Relaxed structures: Sb6S4Se2Te3

Sheets with different numbers of (001) layers were taken from layered Sb6S4Se2Te3, stacked as in the bulk. Indices refer to the conventional cell of the ordered crystal (Cm). Each sheet stands free in vacuum, and its atoms and in-plane lattice relaxed.

Sb6S4Se2Te3 (Cm), relaxed in rVV10:
{"group": "Cm", "cell": {"a": 21.529, "b": 4.146, "c": 10.057, "beta": 104.47}, "sites": [["S", "2a", 0.0004, 0, 0.0099], ["S", "2a", 0.0879, 0.5, 0.3358], ["S", "2a", 0.3352, 0, 0.9937], ["S", "2a", 0.4294, 0.5, 0.3314], ["Sb", "2a", 0.0311, 0.5, 0.8145], ["Sb", "2a", 0.128, 0, 0.1928], ["Sb", "2a", 0.2008, 0, 0.8192], ["Sb", "2a", 0.3079, 0.5, 0.1891], ["Sb", "2a", 0.37, 0.5, 0.8213], ["Sb", "2a", 0.4673, 0, 0.1865], ["Se", "2a", 0.1656, 0.5, 0.0142], ["Se", "2a", 0.4052, 0, 0.6559], ["Te", "2a", 0.0665, 0, 0.6318], ["Te", "2a", 0.2345, 0.5, 0.6349], ["Te", "2a", 0.2702, 0, 0.3691]]}

A sheet of Sb6S4Se2Te3 (Cm), 1 layer, relaxed in r2SCAN+D3(BJ):
15
Lattice="4.0487 0 0 -2.0243 10.4865 0 0 0 20.1784" pbc="T T F"
Te 2.024 5.741 6.469
S 0 2.242 6.929
S 0 9.463 6.932
Sb 0 4.533 8.198
Sb 2.024 1.139 8.321
Sb 2.024 8.267 8.281
Se 0 7.015 9.999
S 2.024 10.458 10.02
S 2.024 3.514 10.153
Sb 0 2.32 11.771
Sb 2.024 5.793 11.832
Sb 0 9.385 11.882
Se 2.024 1.194 13.354
Te 0 4.618 13.619
Te 2.024 8.207 13.642

A sheet of Sb6S4Se2Te3 (Cm), 1 layer, relaxed in rVV10:
15
Lattice="4.1189 0 0 -2.0595 10.6787 0 0 0 20.1784" pbc="T T F"
Te 2.059 5.868 6.415
S 0 2.296 6.871
S 0 9.613 6.853
Sb 0 4.613 8.187
Sb 2.059 8.396 8.205
Sb 2.059 1.161 8.279
S 0 0.003 10.04
Se 0 7.137 10.005
S 2.059 3.558 10.123
Sb 0 2.357 11.811
Sb 2.059 5.909 11.898
Sb 0 9.56 11.892
Se 2.059 1.214 13.421
Te 0 4.706 13.708
Te 2.059 8.358 13.695

A sheet of Sb6S4Se2Te3 (Cm), 2 layers, relaxed in r2SCAN+D3(BJ):
30
Lattice="4.0518 0 0 -2.0259 10.5001 0 0 0 29.9166" pbc="T T F"
Te 2.026 5.756 6.412
S 0 2.268 6.879
S 0 9.502 6.873
Sb 0 4.552 8.134
Sb 2.026 8.316 8.21
Sb 2.026 1.166 8.277
Se 0 7.058 9.926
S 2.026 10.489 9.954
S 2.026 3.512 10.104
Sb 0 2.339 11.729
Sb 2.026 5.844 11.728
Sb 0 9.409 11.827
Se 2.026 1.188 13.315
Te 0 4.689 13.527
Te 2.026 8.215 13.574
Te 2.026 3.274 16.323
S 0 6.99 16.709
S 2.026 10.3 16.72
Sb 0 2.048 18.057
Sb 2.026 5.783 18.068
Sb 0 9.167 18.103
Se 0 4.559 19.796
S 2.026 8.038 19.821
S 2.026 1.02 19.948
Sb 2.026 10.337 21.567
Sb 2.026 3.331 21.652
Sb 0 6.935 21.653
Se 0 9.218 23.148
Te 0 2.161 23.426
Te 2.026 5.753 23.416

A sheet of Sb6S4Se2Te3 (Cm), 2 layers, relaxed in rVV10:
30
Lattice="4.1314 0 0 -2.0657 10.7135 0 0 0 29.9166" pbc="T T F"
Te 2.066 5.875 6.384
S 0 9.668 6.818
S 0 2.316 6.85
Sb 0 4.628 8.14
Sb 2.066 8.461 8.157
Sb 2.066 1.178 8.263
Se 0 7.19 9.946
S 0 0.002 9.991
S 2.066 3.551 10.112
Sb 0 2.367 11.792
Sb 2.066 5.969 11.793
Sb 0 9.589 11.873
Se 2.066 1.193 13.414
Te 0 4.789 13.617
Te 2.066 8.371 13.658
Te 2.066 3.351 16.246
S 0 7.137 16.605
S 2.066 10.53 16.628
Sb 0 2.092 18.014
Sb 2.066 5.906 17.989
Sb 0 9.366 18.036
Se 0 4.663 19.77
S 2.066 8.233 19.803
S 2.066 1.037 19.923
Sb 2.066 10.552 21.591
Sb 2.066 3.411 21.678
Sb 0 7.089 21.658
Se 0 9.411 23.2
Te 2.066 5.88 23.448
Te 0 2.22 23.478
